Relaxed structures: In8PAs7

The amount of Zn in In8PAs7 was varied, by putting it in place of one In atom (site 8 of 8) in cells of 48 and 16 atoms. In each cell the atoms and the lattice relaxed.

In8PAs7 (R3m), relaxed in BEEF-vdW (VASP):
{"group": "R3m", "cell": {"a": 4.384, "c": 85.941}, "sites": [["As", "3a", 0, 0, 0.0007], ["As", "3a", 0, 0, 0.1241], ["As", "3a", 0, 0, 0.25], ["As", "3a", 0, 0, 0.3759], ["As", "3a", 0, 0, 0.4994], ["As", "3a", 0, 0, 0.6253], ["As", "3a", 0, 0, 0.8747], ["In", "3a", 0, 0, 0.032], ["In", "3a", 0, 0, 0.1554], ["In", "3a", 0, 0, 0.2814], ["In", "3a", 0, 0, 0.4073], ["In", "3a", 0, 0, 0.5308], ["In", "3a", 0, 0, 0.6567], ["In", "3a", 0, 0, 0.7802], ["In", "3a", 0, 0, 0.9061], ["P", "3a", 0, 0, 0.7499]]}

In8PAs7 (R3m), relaxed in r2SCAN+D3(BJ)-ATM (our DFT code):
{"group": "R3m", "cell": {"a": 4.285, "c": 83.951}, "sites": [["As", "3a", 0, 0, 0.1253], ["As", "3a", 0, 0, 0.3747], ["As", "3a", 0, 0, 0.5005], ["As", "3a", 0, 0, 0.6242], ["As", "3a", 0, 0, 0.75], ["As", "3a", 0, 0, 0.8758], ["As", "3a", 0, 0, 0.9994], ["In", "3a", 0, 0, 0.0939], ["In", "3a", 0, 0, 0.2197], ["In", "3a", 0, 0, 0.3433], ["In", "3a", 0, 0, 0.4692], ["In", "3a", 0, 0, 0.5928], ["In", "3a", 0, 0, 0.7186], ["In", "3a", 0, 0, 0.8444], ["In", "3a", 0, 0, 0.9681], ["P", "3a", 0, 0, 0.2501]]}

In8PAs7 (R3m), relaxed in HSE06 (our DFT code):
{"group": "R3m", "cell": {"a": 4.302, "c": 84.243}, "sites": [["As", "3a", 0, 0, 0.0005], ["As", "3a", 0, 0, 0.1242], ["As", "3a", 0, 0, 0.25], ["As", "3a", 0, 0, 0.3758], ["As", "3a", 0, 0, 0.4995], ["As", "3a", 0, 0, 0.6253], ["As", "3a", 0, 0, 0.8747], ["In", "3a", 0, 0, 0.0319], ["In", "3a", 0, 0, 0.1556], ["In", "3a", 0, 0, 0.2814], ["In", "3a", 0, 0, 0.4072], ["In", "3a", 0, 0, 0.5309], ["In", "3a", 0, 0, 0.6567], ["In", "3a", 0, 0, 0.7803], ["In", "3a", 0, 0, 0.9061], ["P", "3a", 0, 0, 0.7499]]}

Zn substituting for In (site 8 of 8) in In8PAs7 (R3m), 4.17% Zn, relaxed in r2SCAN (our DFT code):
48
Lattice="6.4322 3.7103 -0.0053 0 7.4206 -0.0107 0 -2.5137 27.9785" pbc="T T T"
In 0 2.426 0.766
In 4.326 2.489 0.768
In 2.106 6.2 0.763
As 0 2.453 3.422
As 4.292 2.46 3.424
As 2.14 6.17 3.418
In 2.145 1.226 4.315
In 0 4.933 4.31
In 4.287 4.936 4.309
As 2.145 1.22 6.965
As 0 4.928 6.96
As 4.287 4.93 6.96
In 0 -0.014 7.858
In 2.144 3.696 7.858
In 4.288 7.406 7.852
As 0 -0.018 10.505
As 2.144 3.692 10.502
As 4.288 7.402 10.497
In 0 2.459 11.401
In 4.289 2.459 11.401
In 2.143 6.169 11.396
As 0 2.457 14.041
As 4.289 2.455 14.041
As 2.143 6.165 14.035
In 2.144 1.222 14.942
In 0 4.933 14.943
In 4.288 4.932 14.936
As 2.144 1.216 17.575
As 0 4.926 17.579
As 4.288 4.926 17.57
In 0 -0.013 18.487
In 2.147 3.691 18.482
In 4.285 7.401 18.476
P 0 -0.017 21.039
P 2.151 3.682 21.033
P 4.282 7.392 21.027
In 2.137 6.159 21.848
In 4.295 2.448 21.853
In 0 2.462 21.852
As 4.397 2.375 24.476
As 0 2.562 24.478
As 2.035 6.085 24.471
In 2.146 1.206 25.241
In 4.287 4.916 25.236
Zn 0 4.918 25.268
As 0 4.895 27.752
As 2.145 1.186 27.899
As 4.287 4.896 27.894

Zn substituting for In (site 8 of 8) in In8PAs7 (R3m), 4.17% Zn, relaxed in PBEsol (our DFT code):
48
Lattice="6.4126 3.6998 -0.0105 -0.0001 7.3998 -0.0211 0.0002 -2.5462 27.8771" pbc="T T T"
In 2.098 6.182 0.744
In 0 2.418 0.753
In 4.315 2.482 0.755
As 0 2.441 3.4
As 4.279 2.446 3.401
As 2.134 6.146 3.391
In 2.138 1.217 4.293
In 0 4.914 4.283
In 4.274 4.917 4.282
As 2.139 1.205 6.934
As 0 4.902 6.924
As 4.273 4.905 6.923
In 0 -0.023 7.826
In 2.138 3.676 7.821
In 4.275 7.376 7.81
As 4.275 7.365 10.446
As 0 -0.034 10.463
As 2.138 3.665 10.457
In 2.136 6.138 11.345
In 0 2.438 11.355
In 4.277 2.438 11.355
As 0 2.429 13.987
As 4.276 2.427 13.987
As 2.136 6.127 13.976
In 2.138 1.2 14.889
In 0 4.9 14.886
In 4.275 4.9 14.878
As 2.138 1.186 17.515
As 0 4.886 17.513
As 4.275 4.885 17.504
In 0 -0.038 18.428
In 2.14 3.656 18.417
In 4.272 7.356 18.407
P 4.27 7.342 20.947
P 0 -0.049 20.969
P 2.143 3.642 20.958
In 0 2.423 21.766
In 4.28 2.413 21.767
In 2.132 6.113 21.757
As 4.391 2.329 24.39
As 0 2.527 24.392
As 2.022 6.029 24.379
In 2.139 1.168 25.137
In 4.274 4.868 25.126
Zn 0 4.87 25.158
As 0 4.841 27.621
As 2.139 1.141 27.785
As 4.274 4.841 27.775

Zn substituting for In (site 8 of 8) in In8PAs7 (R3m), 4.17% Zn, relaxed in BEEF-vdW (VASP):
48
Lattice="6.5604 3.7852 -0.0079 0 7.5705 -0.0157 0 -2.5827 28.5337" pbc="T T T"
In 0 2.479 0.773
In 4.411 2.54 0.775
In 2.149 6.325 0.767
As 0 2.503 3.488
As 4.376 2.506 3.489
As 2.185 6.292 3.481
In 2.188 1.249 4.398
In 0 5.032 4.39
In 4.373 5.034 4.39
As 2.188 1.24 7.103
As 0 5.022 7.095
As 4.372 5.025 7.095
In 0 -0.019 8.013
In 2.187 3.767 8.011
In 4.373 7.552 8.003
As 0 -0.026 10.714
As 2.187 3.759 10.709
As 4.373 7.544 10.701
In 0 2.502 11.629
In 4.374 2.502 11.629
In 2.186 6.287 11.621
As 0 2.496 14.323
As 4.375 2.494 14.323
As 2.186 6.279 14.315
In 2.187 1.237 15.247
In 0 5.024 15.246
In 4.374 5.023 15.239
As 2.187 1.226 17.934
As 0 5.012 17.933
As 4.373 5.011 17.926
In 0 -0.026 18.867
In 2.189 3.753 18.859
In 4.371 7.538 18.851
P 2.194 3.742 21.445
P 4.367 7.527 21.437
P 0 -0.032 21.453
In 0 2.495 22.268
In 4.379 2.483 22.271
In 2.181 6.269 22.263
As 2.079 6.194 24.944
As 4.482 2.409 24.952
As 0 2.592 24.952
In 2.189 1.215 25.731
In 4.372 5 25.723
Zn 0 5.001 25.758
As 0 4.978 28.294
As 2.188 1.193 28.44
As 4.372 4.978 28.432

Zn substituting for In (site 8 of 8) in In8PAs7 (R3m), 4.17% Zn, relaxed in r2SCAN+D3(BJ)-ATM (our DFT code):
48
Lattice="6.4061 3.6979 -0.0013 0 7.3958 -0.0026 0 -2.4749 27.8685" pbc="T T T"
In 0 2.422 0.764
In 4.308 2.485 0.764
In 2.098 6.183 0.763
As 0 2.459 3.411
As 4.274 2.463 3.412
As 2.132 6.161 3.411
In 2.136 1.23 4.3
In 0 4.926 4.299
In 4.27 4.928 4.299
As 2.137 1.23 6.939
As 0 4.925 6.938
As 4.269 4.927 6.938
In 0 -0.003 7.827
In 2.135 3.694 7.831
In 4.271 7.392 7.83
As 0 -0.004 10.462
As 2.136 3.693 10.464
As 4.27 7.391 10.463
In 0 2.461 11.359
In 4.272 2.462 11.359
In 2.134 6.159 11.358
As 0 2.462 13.989
As 4.272 2.461 13.989
As 2.134 6.158 13.987
In 2.135 1.229 14.886
In 0 4.927 14.893
In 4.271 4.927 14.885
As 2.135 1.228 17.509
As 0 4.926 17.516
As 4.271 4.926 17.507
In 0 -0.001 18.42
In 2.138 3.692 18.418
In 4.268 7.39 18.417
P 0 0.001 20.958
P 2.141 3.689 20.958
P 4.265 7.386 20.956
In 0 2.467 21.773
In 4.277 2.456 21.774
In 2.129 6.154 21.773
As 4.379 2.394 24.392
As 0 2.581 24.391
As 2.027 6.092 24.391
In 2.136 1.225 25.144
In 4.271 4.923 25.143
Zn 0 4.924 25.176
As 0 4.92 27.647
As 2.136 1.221 27.79
As 4.27 4.919 27.789

Zn substituting for In (site 8 of 8) in In8PAs7 (R3m), 12.5% Zn, relaxed in r2SCAN (our DFT code):
16
Lattice="2.1346 3.6929 -0.0005 4.2655 0.0022 -0.0005 -2.1299 -1.2297 -27.7566" pbc="T T T"
In 2.136 1.233 -27.125
As 2.134 1.232 -24.461
In 0.002 0.001 -23.555
As 0.001 0 -20.905
In 4.268 2.464 -19.994
As 4.268 2.464 -17.351
In 2.136 1.233 -16.435
As 2.135 1.233 -13.798
In 0.003 0.002 -12.878
As 0.002 0.001 -10.246
In 4.27 2.465 -9.321
P 4.269 2.465 -6.775
In 2.137 1.234 -5.933
As 2.132 1.231 -3.305
Zn 0.003 0.002 -2.764
As -0.003 -0.002 -0.274

Zn substituting for In (site 8 of 8) in In8PAs7 (R3m), 12.5% Zn, relaxed in PBEsol (our DFT code):
16
Lattice="2.1236 3.6762 -0.0011 4.2455 0.001 -0.0011 -2.1162 -1.2218 -27.6287" pbc="T T T"
In 2.129 1.229 -27.018
As 2.127 1.228 -24.367
In 0.005 0.003 -23.457
As 0.004 0.002 -20.818
In 4.25 2.454 -19.905
As 4.25 2.454 -17.273
In 2.127 1.228 -16.355
As 2.127 1.228 -13.728
In 0.004 0.002 -12.805
As 0.004 0.002 -10.184
In 4.25 2.454 -9.257
P 4.25 2.454 -6.724
In 2.127 1.228 -5.89
As 2.123 1.226 -3.268
Zn 0.001 0.001 -2.786
As -0.002 -0.001 -0.304

Zn substituting for In (site 8 of 8) in In8PAs7 (R3m), 12.5% Zn, relaxed in r2SCAN+D3(BJ)-ATM (our DFT code):
16
Lattice="2.1236 3.6781 -0.0013 4.2472 0.0001 -0.0013 -2.1151 -1.2212 -27.6454" pbc="T T T"
In 2.13 1.23 -27.02
As 2.129 1.229 -24.368
In 0.006 0.003 -23.463
As 0.005 0.003 -20.825
In 4.252 2.455 -19.917
As 4.252 2.455 -17.285
In 2.129 1.229 -16.371
As 2.128 1.229 -13.743
In 0.005 0.003 -12.825
As 0.005 0.003 -10.203
In 4.252 2.455 -9.28
P 4.252 2.455 -6.743
In 2.128 1.229 -5.904
As 2.124 1.226 -3.285
Zn 0.001 0.001 -2.76
As -0.002 -0.001 -0.279
